Computed properties of Sn4CdSe2Te3 (R3m)

Sn4CdSe2Te3 was built from Pb4CdSe2Te3 (R3m; itself made from PbTe by substitution) by replacing Pb by Sn.

Method
VASP relaxed the cell in HSE06, with PBE PAW potentials (Se, Cd, Sn_d, Te_GW), a 450 eV cutoff, Gaussian smearing of 0.02 eV, 25% exact exchange screened at 0.2 1/Å, and energies, forces and stresses corrected to twice the k-points along each axis by r2SCAN's change. A copy was also relaxed with r2SCAN (VASP).

Computing times, on virtual CPUs of a shared Intel Xeon server
Method | k-points | One run
HSE06 (VASP) | 3×3×3 | 6.2 min on 16 CPUs
r2SCAN (VASP) | 7×7×7 | 4.1 min on 4 CPUs
M06-HF (VASP) | 4×4×4 | 53 min on 16 CPUs
One run is the wall time to compute the 10-atom cell from scratch, at fixed geometry with those k-points, plus any analysis of its bands, orbitals and charges, which differs between methods. Semilocal runs correct the energies, forces and stresses of HSE06 (VASP) for a coarse k-mesh, and a single run's time leaves them out.

Spin-orbit coupling is left out of the properties listed below, though the crystal holds Te. The HSE06 k-mesh is coarse, which can put its gap about 0.1 eV off. A review of the runs doubts the band gap from GAM (VASP), as the k-points may have missed a band edge, or a crossing of bands.

Structure
The crystal is trigonal (R3m). Its primitive cell in POSCAR format:
Sn4CdSe2Te3
1.0
2.1775 3.7716 0
-2.1775 3.7716 0
0 -2.5144 17.9893
Se Cd Te Sn
2 1 3 4
Direct
0.9994 0.9994 0.9983
0.7938 0.7938 0.3813
0.1051 0.1051 0.3152
0.6 0.6 0.7999
0.1956 0.1956 0.5868
0.4004 0.4004 0.2012
0.3059 0.3059 0.9178
0.9014 0.9014 0.7041
0.4967 0.4967 0.4902
0.7017 0.7017 0.1052

Stability
At 0 K, the machine-learned potential MACE-MPA-0 finds no imaginary vibration in a supercell of 40 atoms.

Properties
Property | HSE06 | r2SCAN
Band gap (eV) | 0.41 | 0.18
Formation energy (eV/atom) | −0.346 | −0.347
Volume per atom (Å³) | 29.55 | 29.60

In HSE06 the valence edge is mainly Sn s and Te p. M06-HF typically makes a semiconductor's gap 4.5 eV too wide. The hybrid M06-HF in the program VASP disagrees on the band gap, giving 4.30 eV. GAM in the program VASP disagrees on the volume per atom, giving 37.23 Å³. mBJ in the program VASP has no result, as it failed a test of convergence.